Relaxed structures: Ca2PdCuAl4

One point defect at a time was put into Ca2PdCuAl4: Al vacancy (12-fold site); Ca vacancy (next to 10 Al and 3 Pd); Pd vacancy. The perfect cell has 32 atoms. Its lattice was held, and the atoms relaxed.

Ca2PdCuAl4 (Amm2), relaxed in r2SCAN+D3(BJ)-ATM:
{"group": "Amm2", "cell": {"a": 7.143, "b": 4.15, "c": 10.353}, "sites": [["Al", "4c", 0.1972, 0, 0.2787], ["Al", "4c", 0.3114, 0, 0.6017], ["Ca", "2a", 0, 0, 0.9974], ["Ca", "2b", 0.5, 0, 0.885], ["Cu", "2b", 0.5, 0, 0.1621], ["Pd", "2a", 0, 0, 0.7211]]}

A neutral Al vacancy (12-fold site) in Ca2PdCuAl4 (Amm2), 32-atom cell, relaxed in r2SCAN:
31
Lattice="-7.1788 4.1591 0 7.1788 4.1591 0 0 0 -10.4736" pbc="T T T"
Ca -0.036 4.159 -10.454
Ca 7.136 4.159 -10.409
Ca 3.583 4.159 -9.286
Ca -3.663 4.159 -9.186
Al 1.408 2.097 -8.166
Al 1.408 6.221 -8.166
Al -1.4 2.098 -8.104
Al -1.4 6.22 -8.104
Pd 7.174 4.159 -7.604
Pd 0.016 4.159 -7.549
Cu 3.61 2.125 -6.972
Cu 3.61 6.193 -6.972
Al -2.26 4.159 -6.328
Al 2.246 4.159 -6.301
Al 4.96 4.159 -6.297
Ca 0.052 2.026 -5.231
Ca 0.052 6.292 -5.231
Ca -3.591 2.108 -4.066
Ca -3.591 6.21 -4.066
Al -1.399 4.159 -2.95
Al 1.419 4.159 -2.928
Al 5.764 4.159 -2.91
Al -5.78 4.159 -2.74
Pd -0.002 2.087 -2.33
Pd -0.002 6.231 -2.33
Cu -3.566 4.159 -1.672
Cu 3.587 4.159 -1.714
Al -2.242 2.075 -1.118
Al 2.23 2.094 -1.069
Al -2.242 6.243 -1.118
Al 2.23 6.224 -1.069

A neutral Al vacancy (12-fold site) in Ca2PdCuAl4 (Amm2), 32-atom cell, relaxed in PBEsol:
31
Lattice="-7.1212 4.1546 0 7.1212 4.1546 0 0 0 -10.2496" pbc="T T T"
Ca 7.066 4.155 -10.218
Ca 3.556 4.155 -9.043
Ca -3.631 4.155 -8.95
Al 1.4 2.097 -8.078
Al 1.4 6.212 -8.078
Al -1.403 2.102 -8.002
Al -1.403 6.207 -8.002
Pd 7.103 4.155 -7.459
Pd 0.016 4.155 -7.398
Cu 3.572 2.12 -6.802
Cu 3.572 6.19 -6.802
Al -2.221 4.155 -6.119
Al 2.212 4.155 -6.093
Al 4.923 4.155 -6.085
Ca 0.088 1.989 -5.163
Ca 0.088 6.32 -5.163
Ca -3.562 2.117 -3.936
Ca -3.562 6.192 -3.936
Al -1.388 4.155 -2.972
Al 1.418 4.155 -2.939
Al 5.703 4.155 -2.914
Al -5.721 4.155 -2.706
Pd -0.006 2.085 -2.297
Pd -0.006 6.224 -2.297
Cu 3.552 4.155 -1.656
Cu -3.524 4.155 -1.609
Al -2.216 2.07 -1.018
Al 2.195 2.091 -0.968
Al -2.216 6.24 -1.018
Al 2.195 6.218 -0.968
Ca -0.04 4.155 -0.025

A neutral Al vacancy (12-fold site) in Ca2PdCuAl4 (Amm2), 32-atom cell, relaxed in r2SCAN+D3(BJ)-ATM:
31
Lattice="-7.143 4.1502 0 7.143 4.1502 0 0 0 -10.353" pbc="T T T"
Ca -0.043 4.15 -10.35
Ca 7.092 4.15 -10.297
Ca 3.568 4.15 -9.167
Ca -3.644 4.15 -9.063
Al 1.404 2.099 -8.113
Al 1.404 6.201 -8.113
Al -1.398 2.095 -8.027
Al -1.398 6.206 -8.027
Pd -7.141 4.15 -7.52
Pd 0.015 4.15 -7.467
Cu 3.586 2.118 -6.884
Cu 3.586 6.183 -6.884
Al -2.239 4.15 -6.223
Al 2.232 4.15 -6.205
Al 4.937 4.15 -6.195
Ca 0.071 2.006 -5.186
Ca 0.071 6.294 -5.186
Ca -3.577 2.11 -4.007
Ca -3.577 6.19 -4.007
Al -1.396 4.15 -2.952
Al 1.416 4.15 -2.919
Al 5.728 4.15 -2.903
Al -5.747 4.15 -2.713
Pd -0.004 2.083 -2.31
Pd -0.004 6.217 -2.31
Cu 3.566 4.15 -1.687
Cu -3.543 4.15 -1.64
Al -2.232 2.069 -1.082
Al -2.232 6.231 -1.082
Al 2.213 2.089 -1.024
Al 2.213 6.211 -1.024

A neutral Ca vacancy (next to 10 Al and 3 Pd) in Ca2PdCuAl4 (Amm2), 32-atom cell, relaxed in r2SCAN:
{"group": "Cmm2", "cell": {"a": 8.318, "b": 14.358, "c": 10.474}, "sites": [["Al", "4e", 0, 0.0956, 0.7484], ["Al", "4e", 0, 0.1565, 0.3851], ["Al", "4e", 0, 0.3441, 0.3928], ["Al", "4e", 0, 0.4015, 0.7242], ["Al", "8f", 0.2493, 0.4021, 0.216], ["Al", "8f", 0.2495, 0.1546, 0.9034], ["Ca", "2b", 0, 0.5, 0.0031], ["Ca", "4c", 0.25, 0.25, 0.6158], ["Ca", "4d", 0.2438, 0, 0.5021], ["Ca", "4e", 0, 0.2479, 0.1104], ["Cu", "4c", 0.25, 0.25, 0.3354], ["Cu", "4e", 0, 0.2519, 0.8388], ["Pd", "2a", 0, 0, 0.2696], ["Pd", "2b", 0, 0.5, 0.2771], ["Pd", "4d", 0.247, 0.5, 0.7801]]}

A neutral Ca vacancy (next to 10 Al and 3 Pd) in Ca2PdCuAl4 (Amm2), 32-atom cell, relaxed in PBEsol:
{"group": "Cmm2", "cell": {"a": 8.309, "b": 14.242, "c": 10.25}, "sites": [["Al", "4e", 0, 0.0968, 0.7398], ["Al", "4e", 0, 0.1558, 0.3915], ["Al", "4e", 0, 0.3455, 0.4003], ["Al", "4e", 0, 0.4013, 0.7163], ["Al", "8f", 0.2467, 0.1532, 0.9097], ["Al", "8f", 0.2498, 0.0984, 0.2097], ["Ca", "2b", 0, 0.5, 0.9987], ["Ca", "4c", 0.25, 0.25, 0.6196], ["Ca", "4d", 0.2425, 0, 0.4986], ["Ca", "4e", 0, 0.2499, 0.1147], ["Cu", "4c", 0.25, 0.25, 0.3377], ["Cu", "4e", 0, 0.253, 0.8407], ["Pd", "2a", 0, 0, 0.2663], ["Pd", "2b", 0, 0.5, 0.2757], ["Pd", "4d", 0.2475, 0.5, 0.7786]]}

A neutral Ca vacancy (next to 10 Al and 3 Pd) in Ca2PdCuAl4 (Amm2), 32-atom cell, relaxed in r2SCAN+D3(BJ)-ATM:
{"group": "Cmm2", "cell": {"a": 8.3, "b": 14.286, "c": 10.353}, "sites": [["Al", "4e", 0, 0.0961, 0.7468], ["Al", "4e", 0, 0.1564, 0.3868], ["Al", "4e", 0, 0.3446, 0.3956], ["Al", "4e", 0, 0.4014, 0.7212], ["Al", "8f", 0.2488, 0.1542, 0.9061], ["Al", "8f", 0.2495, 0.4018, 0.2132], ["Ca", "2b", 0, 0.5, 0.0016], ["Ca", "4c", 0.25, 0.25, 0.6171], ["Ca", "4d", 0.2426, 0, 0.501], ["Ca", "4e", 0, 0.2485, 0.1117], ["Cu", "4c", 0.25, 0.25, 0.3362], ["Cu", "4e", 0, 0.2524, 0.8395], ["Pd", "2a", 0, 0, 0.2672], ["Pd", "2b", 0, 0.5, 0.2767], ["Pd", "4d", 0.2472, 0.5, 0.7799]]}

A neutral Pd vacancy in Ca2PdCuAl4 (Amm2), 32-atom cell, relaxed in r2SCAN:
{"group": "Cmm2", "cell": {"a": 8.318, "b": 14.358, "c": 10.474}, "sites": [["Al", "4e", 0, 0.0973, 0.7324], ["Al", "4e", 0, 0.1566, 0.3847], ["Al", "4e", 0, 0.3441, 0.3968], ["Al", "4e", 0, 0.4023, 0.7216], ["Al", "8f", 0.2479, 0.4017, 0.2224], ["Al", "8f", 0.2492, 0.1554, 0.8969], ["Ca", "2a", 0, 0, 0.0217], ["Ca", "2b", 0, 0.5, 0.0044], ["Ca", "4c", 0.25, 0.25, 0.613], ["Ca", "4d", 0.2423, 0, 0.5033], ["Ca", "4e", 0, 0.2513, 0.1112], ["Cu", "4c", 0.25, 0.25, 0.3348], ["Cu", "4e", 0, 0.2512, 0.8364], ["Pd", "2b", 0, 0.5, 0.2833], ["Pd", "4d", 0.2495, 0.5, 0.7804]]}

A neutral Pd vacancy in Ca2PdCuAl4 (Amm2), 32-atom cell, relaxed in PBEsol:
{"group": "Cmm2", "cell": {"a": 8.309, "b": 14.242, "c": 10.25}, "sites": [["Al", "4e", 0, 0.0982, 0.7265], ["Al", "4e", 0, 0.1563, 0.3902], ["Al", "4e", 0, 0.3455, 0.4043], ["Al", "4e", 0, 0.402, 0.7134], ["Al", "8f", 0.247, 0.4007, 0.2161], ["Al", "8f", 0.2484, 0.1544, 0.9035], ["Ca", "2a", 0, 0, 0.0199], ["Ca", "2b", 0, 0.5, 0.9999], ["Ca", "4c", 0.25, 0.25, 0.6169], ["Ca", "4d", 0.2402, 0, 0.4988], ["Ca", "4e", 0, 0.2514, 0.1146], ["Cu", "4c", 0.25, 0.25, 0.3371], ["Cu", "4e", 0, 0.252, 0.838], ["Pd", "2b", 0, 0.5, 0.2811], ["Pd", "4d", 0.2497, 0.5, 0.7785]]}

A neutral Pd vacancy in Ca2PdCuAl4 (Amm2), 32-atom cell, relaxed in r2SCAN+D3(BJ)-ATM:
{"group": "Cmm2", "cell": {"a": 8.3, "b": 14.286, "c": 10.353}, "sites": [["Al", "4e", 0, 0.0977, 0.7308], ["Al", "4e", 0, 0.1565, 0.3863], ["Al", "4e", 0, 0.3445, 0.3996], ["Al", "4e", 0, 0.4021, 0.7183], ["Al", "8f", 0.2478, 0.4014, 0.2203], ["Al", "8f", 0.2489, 0.1552, 0.8993], ["Ca", "2a", 0, 0, 0.022], ["Ca", "2b", 0, 0.5, 0.0028], ["Ca", "4c", 0.25, 0.25, 0.6141], ["Ca", "4d", 0.2409, 0, 0.5017], ["Ca", "4e", 0, 0.2515, 0.1122], ["Cu", "4c", 0.25, 0.25, 0.3356], ["Cu", "4e", 0, 0.2516, 0.8369], ["Pd", "2b", 0, 0.5, 0.2824], ["Pd", "4d", 0.2495, 0.5, 0.7797]]}
